Relaxed structures: Ta2Nb2As5P3

One point defect at a time was put into Ta2Nb2As5P3: As-on-P antisite (next to 3 As, 2 Nb and 1 Ta); P vacancy (next to 3 As, 3 Nb and 2 Ta); As interstitial. The perfect cell has 36 atoms. Its lattice was held, and the atoms relaxed.

Ta2Nb2As5P3 (Cm), relaxed in r2SCAN:
{"group": "Cm", "cell": {"a": 9.198, "b": 3.375, "c": 13.476, "beta": 96.64}, "sites": [["As", "2a", 0.1365, 0.5, 0.7615], ["As", "2a", 0.1481, 0.5, 0.0529], ["As", "2a", 0.3508, 0.5, 0.4475], ["As", "2a", 0.3525, 0, 0.947], ["As", "2a", 0.3649, 0, 0.2391], ["Nb", "2a", 0.4412, 0, 0.5993], ["Nb", "2a", 0.4414, 0.5, 0.1013], ["P", "2a", 0.1184, 0, 0.2665], ["P", "2a", 0.1441, 0, 0.5497], ["P", "2a", 0.3828, 0.5, 0.7351], ["Ta", "2a", 0.0595, 0, 0.8988], ["Ta", "2a", 0.0597, 0.5, 0.4015]]}

Ta2Nb2As5P3 (Cm), relaxed in PBEsol:
{"group": "Cm", "cell": {"a": 9.162, "b": 3.323, "c": 13.39, "beta": 96.86}, "sites": [["As", "2a", 0.1363, 0.5, 0.7609], ["As", "2a", 0.1494, 0.5, 0.0548], ["As", "2a", 0.3492, 0.5, 0.4464], ["As", "2a", 0.3511, 0, 0.9459], ["As", "2a", 0.3652, 0, 0.239], ["Nb", "2a", 0.4411, 0, 0.5989], ["Nb", "2a", 0.4415, 0.5, 0.101], ["P", "2a", 0.1165, 0, 0.2659], ["P", "2a", 0.1453, 0, 0.5513], ["P", "2a", 0.3849, 0.5, 0.735], ["Ta", "2a", 0.0596, 0.5, 0.4019], ["Ta", "2a", 0.0597, 0, 0.8991]]}

A neutral As-on-P antisite (next to 3 As, 2 Nb and 1 Ta) in Ta2Nb2As5P3 (Cm), 36-atom cell, relaxed in r2SCAN:
36
Lattice="4.5992 -5.0621 0.0117 -4.5992 -5.0621 -0.0117 1.5912 0 -13.3815" pbc="T T T"
As 2.863 -8.439 -12.677
As 2.859 -5.062 -12.679
As 2.863 -1.685 -12.677
Ta 0.89 -6.755 -12.041
Ta 5.462 -5.062 -12.05
Ta 0.89 -3.37 -12.041
As -0.04 -8.431 -10.198
As 0.055 -5.062 -10.204
As -0.04 -1.693 -10.198
As -2.319 -5.062 -9.852
P 2.252 -6.753 -9.833
P 2.252 -3.371 -9.833
Nb 1.48 -8.417 -7.993
Nb 1.506 -5.062 -8.004
Nb 1.48 -1.708 -7.993
P -0.46 -6.746 -7.345
P 4.148 -5.062 -7.341
P -0.46 -3.378 -7.345
As 2.077 -6.747 -5.968
As -2.525 -5.062 -5.99
As 2.077 -3.378 -5.968
Ta 0.081 -8.436 -5.365
Ta 0.083 -5.062 -5.37
Ta 0.081 -1.688 -5.365
P -0.673 -6.747 -3.566
P 3.927 -5.062 -3.554
P -0.673 -3.377 -3.566
As 1.62 -8.438 -3.196
As 1.618 -5.062 -3.195
As 1.62 -1.687 -3.196
Nb 0.696 -6.75 -1.359
Nb -3.901 -5.062 -1.37
Nb 0.696 -3.374 -1.359
As -1.283 -8.435 -0.727
As -1.28 -5.062 -0.718
As -1.283 -1.69 -0.727

A neutral As-on-P antisite (next to 3 As, 2 Nb and 1 Ta) in Ta2Nb2As5P3 (Cm), 36-atom cell, relaxed in PBEsol:
36
Lattice="4.5809 -4.9839 0.0032 -4.5809 -4.9839 -0.0032 1.6093 0 -13.2931" pbc="T T T"
As 2.887 -8.309 -12.583
As 2.882 -4.984 -12.584
As 2.887 -1.658 -12.583
Ta 0.908 -6.651 -11.966
Ta 5.462 -4.984 -11.981
Ta 0.908 -3.316 -11.966
As -0.022 -8.301 -10.12
As 0.078 -4.984 -10.127
As -0.022 -1.667 -10.12
P 2.242 -6.65 -9.768
As -2.301 -4.984 -9.779
P 2.242 -3.318 -9.768
Nb 1.487 -8.286 -7.936
Nb 1.513 -4.984 -7.947
Nb 1.487 -1.682 -7.936
P -0.456 -6.641 -7.315
P 4.135 -4.984 -7.32
P -0.456 -3.327 -7.315
As 2.092 -6.642 -5.915
As -2.491 -4.984 -5.929
As 2.092 -3.325 -5.915
Ta 0.091 -8.305 -5.334
Ta 0.092 -4.984 -5.338
Ta 0.091 -1.662 -5.334
P -0.647 -6.643 -3.532
P 3.934 -4.984 -3.529
P -0.647 -3.325 -3.532
As 1.616 -8.307 -3.177
As 1.614 -4.984 -3.176
As 1.616 -1.661 -3.177
Nb -3.884 -4.984 -1.35
Nb 0.695 -6.646 -1.348
Nb 0.695 -3.322 -1.348
As -1.285 -8.304 -0.746
As -1.283 -4.984 -0.737
As -1.285 -1.663 -0.746

A neutral P vacancy (next to 3 As, 3 Nb and 2 Ta) in Ta2Nb2As5P3 (Cm), 36-atom cell, relaxed in r2SCAN:
35
Lattice="4.5992 -5.0621 0.0117 -4.5992 -5.0621 -0.0117 1.5912 0 -13.3815" pbc="T T T"
As 2.865 -8.434 -12.667
As 2.868 -5.062 -12.659
As 2.865 -1.69 -12.667
Ta 0.884 -6.751 -12.002
Ta 5.489 -5.062 -12.013
Ta 0.884 -3.373 -12.002
As -0.025 -8.471 -10.174
As -0.082 -5.062 -10.192
As -0.025 -1.653 -10.174
P 2.283 -6.729 -9.818
P -2.37 -5.062 -9.817
P 2.283 -3.395 -9.818
Nb 1.547 -8.339 -8.032
Nb 1.448 -5.062 -8.023
Nb 1.547 -1.785 -8.032
P -0.45 -6.836 -7.368
P -0.45 -3.288 -7.368
As -2.654 -5.062 -6.067
As 2.113 -6.696 -6.001
As 2.113 -3.428 -6.001
Ta 0.088 -8.351 -5.356
Ta 0.035 -5.062 -5.407
Ta 0.088 -1.774 -5.356
P -0.656 -6.73 -3.567
P 3.945 -5.062 -3.591
P -0.656 -3.394 -3.567
As 1.624 -8.428 -3.194
As 1.617 -5.062 -3.212
As 1.624 -1.696 -3.194
Nb -3.903 -5.062 -1.37
Nb 0.7 -6.742 -1.348
Nb 0.7 -3.382 -1.348
As -1.276 -8.433 -0.703
As -1.282 -5.062 -0.686
As -1.276 -1.691 -0.703

A neutral P vacancy (next to 3 As, 3 Nb and 2 Ta) in Ta2Nb2As5P3 (Cm), 36-atom cell, relaxed in PBEsol:
35
Lattice="4.5809 -4.9839 0.0032 -4.5809 -4.9839 -0.0032 1.6093 0 -13.2931" pbc="T T T"
As 2.888 -8.303 -12.572
As 2.893 -4.984 -12.567
As 2.888 -1.664 -12.572
Ta 0.906 -6.645 -11.933
Ta 5.492 -4.984 -11.948
Ta 0.906 -3.322 -11.933
As -0.008 -8.334 -10.098
As -0.057 -4.984 -10.11
As -0.008 -1.634 -10.098
P 2.267 -6.632 -9.759
P 2.267 -3.335 -9.759
P -2.358 -4.984 -9.748
Nb 1.548 -8.229 -7.968
Nb 1.471 -4.984 -7.963
Nb 1.548 -1.738 -7.968
P -0.443 -6.724 -7.34
P -0.443 -3.244 -7.34
As -2.594 -4.984 -5.986
As 2.117 -6.602 -5.938
As 2.117 -3.366 -5.938
Ta 0.048 -4.984 -5.378
Ta 0.097 -8.237 -5.333
Ta 0.097 -1.73 -5.333
P 3.954 -4.984 -3.562
P -0.633 -6.63 -3.537
P -0.633 -3.337 -3.537
As 1.618 -8.302 -3.178
As 1.612 -4.984 -3.196
As 1.618 -1.666 -3.178
Nb 0.696 -6.638 -1.339
Nb -3.888 -4.984 -1.349
Nb 0.696 -3.33 -1.339
As -1.28 -8.303 -0.722
As -1.286 -4.984 -0.708
As -1.28 -1.664 -0.722
